Computed properties of Ti4MoRu3 (P4/mmm)

The starting structure is a calculated one from the Alexandria database (agm005979758).

Structure relaxed by PBEsol in our DFT code. Also run on that structure: the hybrid HSE06 (our DFT code) and r2SCAN (Quantum ESPRESSO). Relaxed separately: the machine-learned potential SevenNet-l3i5.

Computing times, on virtual CPUs of a shared AMD EPYC server
Method | k-points | One run
PBEsol (our DFT code) | 13×13×3 | 25 s on 1 CPU
r2SCAN (Quantum ESPRESSO) | 13×13×3 | not given
HSE06 (our DFT code) | 11×11×3 | 39 s on 6 CPUs
HSE12s (our DFT code) | 11×11×3 | 44 s on 6 CPUs
SevenNet-l3i5 | n/a | under 1 s on 1 CPU
One run is the wall time to compute the 8-atom cell from scratch, at fixed geometry with those k-points, plus any analysis of its bands, orbitals and charges, which differs between methods.

HSE06 tends to make a metal's bands too wide and its moments too large, so a GGA is often nearer to measurement. The density of states is a broadened average over interpolated bands, and can be 20% or more from the value at the Fermi level itself.

Formation energy (eV/atom): PBEsol gives −0.587, SevenNet-l3i5 gives −0.654
Volume per atom (Å³): PBEsol gives 14.42, SevenNet-l3i5 gives 14.95
Bulk modulus (GPa): PBEsol gives 221, SevenNet-l3i5 gives 224
Density of states at E_F (states/eV per atom): PBEsol gives 0.62, HSE06 gives 0.43, r2SCAN gives 0.55
Shear modulus (GPa): PBEsol gives 93, SevenNet-l3i5 gives 59
Debye temperature from elasticity (K): PBEsol gives 453, SevenNet-l3i5 gives 365
Highest phonon at Γ (cm⁻¹): PBEsol gives 363, SevenNet-l3i5 gives 319

It has no band gap in PBEsol, and the states at the Fermi level are mainly Ti d and Mo d. It has none in HSE06 or HSE12s either.

At 0 K, PBEsol finds no imaginary vibration at the zone centre.

The crystal is tetragonal (P4/mmm). Its primitive cell in fractional coordinates:
a, b, c = 3.055, 3.055, 12.362 Å; α, β, γ = 90°, 90°, 90°
Ti 0 0 0.1287
Ti 0 0 0.8713
Ti 0 0 0.3761
Ti 0 0 0.6239
Mo 0.5 0.5 0
Ru 0.5 0.5 0.5
Ru 0.5 0.5 0.2546
Ru 0.5 0.5 0.7454